Relaxed structures: Y2Fe2CSi2

In Y2Fe2CSi2 at 1.5 GPa, every Fe atom was replaced by Mn, Co or Ni. Each began in the structure of Y2Fe2CSi2, and the atoms and the lattice relaxed at 1.5 GPa within its symmetry.

Y2Fe2CSi2 (C2/m), at 1.5 GPa, relaxed in HISS:
{"group": "C2/m", "cell": {"a": 10.34, "b": 3.889, "c": 6.655, "beta": 129.6}, "sites": [["C", "2a", 0, 0, 0], ["Fe", "4i", 0.2001, 0, 0.3053], ["Si", "4i", 0.1662, 0, 0.606], ["Y", "4i", 0.0563, 0.5, 0.8194]]}

Y2Fe2CSi2 (C2/m), at 1.5 GPa, relaxed in HSE06:
{"group": "C2/m", "cell": {"a": 10.425, "b": 3.894, "c": 6.663, "beta": 129.64}, "sites": [["C", "2a", 0, 0, 0], ["Fe", "4i", 0.2004, 0, 0.3051], ["Si", "4i", 0.1651, 0, 0.6061], ["Y", "4i", 0.0574, 0.5, 0.8208]]}

Y2Mn2CSi2 (C2/m), at 1.5 GPa, spin-polarized, relaxed in r2SCAN:
{"group": "C2/m", "cell": {"a": 10.548, "b": 3.827, "c": 6.884, "beta": 127.46}, "sites": [["C", "2a", 0, 0, 0], ["Mn", "4i", 0.2026, 0, 0.0829], ["Si", "4i", 0.147, 0, 0.6891], ["Y", "4i", 0.0668, 0.5, 0.2939]]}

Y2Mn2CSi2 (C2/m), at 1.5 GPa, spin-polarized, relaxed in PBEsol:
{"group": "C2/m", "cell": {"a": 10.462, "b": 3.808, "c": 6.745, "beta": 128.19}, "sites": [["C", "2a", 0, 0, 0], ["Mn", "4i", 0.2018, 0, 0.0881], ["Si", "4i", 0.1514, 0, 0.702], ["Y", "4i", 0.0666, 0.5, 0.2963]]}

Y2Mn2CSi2 (C2/m), at 1.5 GPa, spin-polarized, relaxed in HISS (doubtful):
{"group": "C2/m", "cell": {"a": 11.116, "b": 3.921, "c": 6.928, "beta": 126.31}, "sites": [["C", "2a", 0, 0, 0], ["Mn", "4i", 0.2054, 0, 0.0941], ["Si", "4i", 0.1329, 0, 0.6623], ["Y", "4i", 0.0637, 0.5, 0.2867]]}

Y2Co2CSi2 (C2/m), at 1.5 GPa, relaxed in r2SCAN:
{"group": "C2/m", "cell": {"a": 10.487, "b": 3.855, "c": 6.761, "beta": 129.71}, "sites": [["C", "2a", 0, 0, 0], ["Co", "4i", 0.1978, 0, 0.0867], ["Si", "4i", 0.1577, 0, 0.7073], ["Y", "4i", 0.0637, 0.5, 0.2982]]}

Y2Co2CSi2 (C2/m), at 1.5 GPa, relaxed in PBEsol:
{"group": "C2/m", "cell": {"a": 10.404, "b": 3.823, "c": 6.701, "beta": 129.58}, "sites": [["C", "2a", 0, 0, 0], ["Co", "4i", 0.1993, 0, 0.0874], ["Si", "4i", 0.1563, 0, 0.7045], ["Y", "4i", 0.064, 0.5, 0.2975]]}

Y2Co2CSi2 (C2/m), at 1.5 GPa, relaxed in HISS:
{"group": "C2/m", "cell": {"a": 10.406, "b": 3.852, "c": 6.721, "beta": 130.1}, "sites": [["C", "2a", 0, 0, 0], ["Co", "4i", 0.1956, 0, 0.3023], ["Si", "4i", 0.1562, 0, 0.6025], ["Y", "4i", 0.0639, 0.5, 0.8283]]}

Y2Ni2CSi2 (C2/m), at 1.5 GPa, relaxed in r2SCAN:
{"group": "C2/m", "cell": {"a": 10.4, "b": 3.888, "c": 6.758, "beta": 128.49}, "sites": [["C", "2a", 0, 0, 0], ["Ni", "4i", 0.2036, 0, 0.3033], ["Si", "4i", 0.1528, 0, 0.6001], ["Y", "4i", 0.063, 0.5, 0.8308]]}

Y2Ni2CSi2 (C2/m), at 1.5 GPa, relaxed in PBEsol:
{"group": "C2/m", "cell": {"a": 10.372, "b": 3.851, "c": 6.693, "beta": 128.62}, "sites": [["C", "2a", 0, 0, 0], ["Ni", "4i", 0.2042, 0, 0.3067], ["Si", "4i", 0.1517, 0, 0.6017], ["Y", "4i", 0.064, 0.5, 0.8324]]}

Y2Ni2CSi2 (C2/m), at 1.5 GPa, relaxed in HISS:
{"group": "C2/m", "cell": {"a": 10.189, "b": 3.902, "c": 6.715, "beta": 127.6}, "sites": [["C", "2a", 0, 0, 0], ["Ni", "4i", 0.2037, 0, 0.2944], ["Si", "4i", 0.1535, 0, 0.5919], ["Y", "4i", 0.0601, 0.5, 0.8264]]}

Y2Ni2CSi2 (C2/m), at 1.5 GPa, relaxed in HSE06:
{"group": "C2/m", "cell": {"a": 10.259, "b": 3.905, "c": 6.731, "beta": 127.79}, "sites": [["C", "2a", 0, 0, 0], ["Ni", "4i", 0.2038, 0, 0.2959], ["Si", "4i", 0.1534, 0, 0.5942], ["Y", "4i", 0.0609, 0.5, 0.8275]]}
